Computed properties of ZrSbSe (Immm)

The starting structure is a calculated one from the Alexandria database (agm002315224).

How was it computed?
Structure relaxed by r2SCAN in our DFT code. Relaxed separately: the hybrid HSE06 (our DFT code), PBEsol (our DFT code) and the machine-learned potential MACE-MPA-0.

Computing times, on virtual CPUs of a shared AMD EPYC server
Method | k-points | One run
r2SCAN (our DFT code) | 10×10×10 | 1.7 min on 1 CPU
r2SCAN (VASP) | 10×10×10 | not given
PBEsol (our DFT code) | 10×10×10 | 69 s on 1 CPU
r2SCAN+SOC (our DFT code) | 10×10×10 | 73 s on 4 CPUs
MS-PBEl (VASP) | 10×10×10 | not given
HSE06 (our DFT code) | 8×8×8 | 50 s on 8 CPUs
MACE-MPA-0 | n/a | under 1 s on 1 CPU
One run is the wall time to compute the 6-atom cell from scratch, at fixed geometry with those k-points, plus any analysis of its bands, orbitals and charges, which differs between methods.

HSE06 tends to make a metal's bands too wide and its moments too large, so a GGA is often nearer to measurement. The density of states is a broadened average over interpolated bands, and can be 20% or more from the value at the Fermi level itself.

Where are the atoms?
data_ZrSbSe
_symmetry_space_group_name_H-M 'Immm'
_symmetry_Int_Tables_number 71
_cell_length_a 3.818
_cell_length_b 5.65
_cell_length_c 13.122
_cell_angle_alpha 90
_cell_angle_beta 90
_cell_angle_gamma 90
loop_
_atom_site_label
_atom_site_fract_x
_atom_site_fract_y
_atom_site_fract_z
Se1 0.5 0 0.2107
Zr1 0 0 0.3595
Sb1 0 0.243 0

What is known of its stability?
At 0 K, r2SCAN finds no imaginary vibration at the zone centre.

What does the calculation predict?
Property | r2SCAN | HSE06 | PBEsol | MACE-MPA-0
Formation energy (eV/atom) | −1.080 | −1.082 | −0.982 | −0.923
Volume per atom (Å³) | 23.59 | 23.10 | 22.61 | 23.37
Bulk modulus (GPa) | n/a | n/a | 88 | 68
Density of states at E_F (states/eV per atom) | 0.20 | 0.14 | 0.18 | n/a
Shear modulus (GPa) | n/a | n/a | 53 | 35
Debye temperature from elasticity (K) | n/a | n/a | 318 | 262
Highest phonon at Γ (cm⁻¹) | 243 | 254 | 250 | 218

It has no band gap in r2SCAN, and the states at the Fermi level are mainly Zr d and Sb p. It has none in HSE06 either.